Relaxed structures: Ga2O3

The amount of As in Ga2O3 was varied, by putting it in place of one O atom in cells of 20 and 10 atoms. In each cell the atoms and the lattice relaxed.

As substituting for O in Ga2O3 (R-3c), 8.33% As, spin-polarized, relaxed in r2SCAN (VASP):
{"group": "C2", "cell": {"a": 8.935, "b": 5.081, "c": 9.745, "beta": 102.5}, "sites": [["As", "2b", 0, 0.5534, 0.5], ["Ga", "4c", 0.0322, 0.3753, 0.1489], ["Ga", "4c", 0.1031, 0.876, 0.6821], ["Ga", "4c", 0.1854, 0.878, 0.0831], ["Ga", "4c", 0.2498, 0.8646, 0.3823], ["O", "2a", 0, 0.0763, 0], ["O", "4c", 0.0725, 0.7308, 0.2311], ["O", "4c", 0.1258, 0.2173, 0.7696], ["O", "4c", 0.1511, 0.5293, 0.9975], ["O", "4c", 0.187, 0.0379, 0.5329], ["O", "4c", 0.2161, 0.1759, 0.2344]]}

As substituting for O in Ga2O3 (R-3c), 8.33% As, spin-polarized, relaxed in PBEsol (VASP):
{"group": "C2", "cell": {"a": 8.945, "b": 5.075, "c": 9.767, "beta": 102.64}, "sites": [["As", "2b", 0, 0.5543, 0.5], ["Ga", "4c", 0.032, 0.3746, 0.1493], ["Ga", "4c", 0.1032, 0.8764, 0.6833], ["Ga", "4c", 0.1854, 0.8773, 0.0822], ["Ga", "4c", 0.2472, 0.8647, 0.3822], ["O", "2a", 0, 0.0766, 0], ["O", "4c", 0.0727, 0.7306, 0.2298], ["O", "4c", 0.1256, 0.2179, 0.7692], ["O", "4c", 0.1511, 0.5284, 0.9972], ["O", "4c", 0.1854, 0.0389, 0.5325], ["O", "4c", 0.216, 0.1757, 0.2345]]}
